Crystal record: Ta8Ni3C (P422)

Ta8Ni3C was modelled from Ta2Si (I4/mcm) by replacing 25% of the Si by Co in an ordered pattern, then replacing Co by C, then replacing Si by Ni.

How was it computed?
We optimised the atoms and lattice with plane-wave r2SCAN in our DFT code, keeping the symmetry. For comparison we relaxed it with PBEsol (our DFT code) and the machine-learned potential MACE-MPA-0.

Computing times, on virtual CPUs of a shared AMD EPYC server
Method | k-points | One run
r2SCAN (our DFT code) | 6×5×5 | 86 s on 1 CPU
PBEsol (our DFT code) | 6×5×5 | 42 s on 1 CPU
OFR2 (VASP) | 6×5×5 | not given
r2SCAN+rVV10 (our DFT code) | 6×5×5 | 65 s on 1 CPU
MACE-MPA-0 | n/a | under 1 s on 1 CPU
One run is the wall time to compute the 12-atom cell from scratch, at fixed geometry with those k-points, plus any analysis of its bands, orbitals and charges, which differs between methods.

The properties listed below are for a state with no moment on Ni. The formation energy's elemental references include diamond-cubic C. The density of states is a broadened average over interpolated bands, and can be 20% or more from the value at the Fermi level itself.

Where are the atoms?
The crystal is tetragonal (P422). Its primitive cell in extended XYZ format, in Å:
12
Lattice="0 0 4.8887 -6.0334 0 0 0 -6.0334 0" pbc="T T T"
C 0 0 1.222
Ni -3.017 -3.017 3.667
Ni 0 0 3.667
Ni -3.017 -3.017 1.222
Ta -5.103 -2.008 0.03
Ta -2.008 -5.103 2.414
Ta -4.025 -0.931 2.414
Ta -0.931 -4.025 0.03
Ta -4.025 -5.103 0.03
Ta -0.931 -2.008 2.414
Ta -5.103 -4.025 2.414
Ta -2.008 -0.931 0.03

What does the calculation predict?
Formation energy (eV/atom): r2SCAN gives −0.197, PBEsol gives −0.195, MACE-MPA-0 gives −0.152
Volume per atom (Å³): r2SCAN gives 14.83, PBEsol gives 14.60, MACE-MPA-0 gives 15.07
Bulk modulus (GPa): PBEsol gives 244, MACE-MPA-0 gives 237
Density of states within 0.4 eV of E_F (states/eV per atom): r2SCAN gives 0.72, PBEsol gives 0.78

It has no band gap in r2SCAN, and the states at the Fermi level are mainly Ta d.

What is known of its stability?
At 0 K, r2SCAN finds it unstable, with imaginary vibration at the zone centre (down to 208i cm⁻¹).